Relaxed structures: BaFI

Superlattices of BaFI and BaFBr were built with (100) interfaces. Each has n planes of I and then n of Br, and n was varied. Each stands free: its atoms and lattice relaxed, so the two kinds of layer share one in-plane lattice. The two pure crystals are given unstrained, in the same structure.

Ba2F2IBr (P4mm), 1 + 1 superlattice, relaxed in PBE (doubtful):
{"group": "P4mm", "cell": {"a": 4.565, "c": 8.235}, "sites": [["Ba", "1a", 0, 0, 0.1615], ["Ba", "1b", 0.5, 0.5, 0.8132], ["Br", "1a", 0, 0, 0.6749], ["F", "2c", 0, 0.5, 0.9954], ["I", "1b", 0.5, 0.5, 0.3596]]}

Ba2F2IBr (P4mm), 1 + 1 superlattice, relaxed in r2SCAN:
{"group": "P4mm", "cell": {"a": 4.571, "c": 7.984}, "sites": [["Ba", "1a", 0, 0, 0.1634], ["Ba", "1b", 0.5, 0.5, 0.8141], ["Br", "1a", 0, 0, 0.6735], ["F", "2c", 0, 0.5, 0.9956], ["I", "1b", 0.5, 0.5, 0.3578]]}

Ba2F2IBr (P21/m), 2 + 2 superlattice, relaxed in PBE:
{"group": "P2_1/m", "cell": {"a": 7.992, "b": 4.592, "c": 9.216, "beta": 90.45}, "sites": [["Ba", "2e", 0.1734, 0.25, 0.8705], ["Ba", "2e", 0.1825, 0.25, 0.3828], ["Br", "2e", 0.3364, 0.75, 0.6227], ["F", "2e", 0.0011, 0.25, 0.1266], ["F", "2e", 0.0017, 0.75, 0.3764], ["I", "2e", 0.3581, 0.75, 0.1305]]}

BaFBr (P4/nmm), relaxed in PBE:
{"group": "P4/nmm", "origin": 2, "cell": {"a": 4.541, "c": 7.601}, "sites": [["Ba", "2c", 0.25, 0.25, 0.8094], ["Br", "2c", 0.25, 0.25, 0.3516], ["F", "2a", 0.25, 0.75, 0]]}
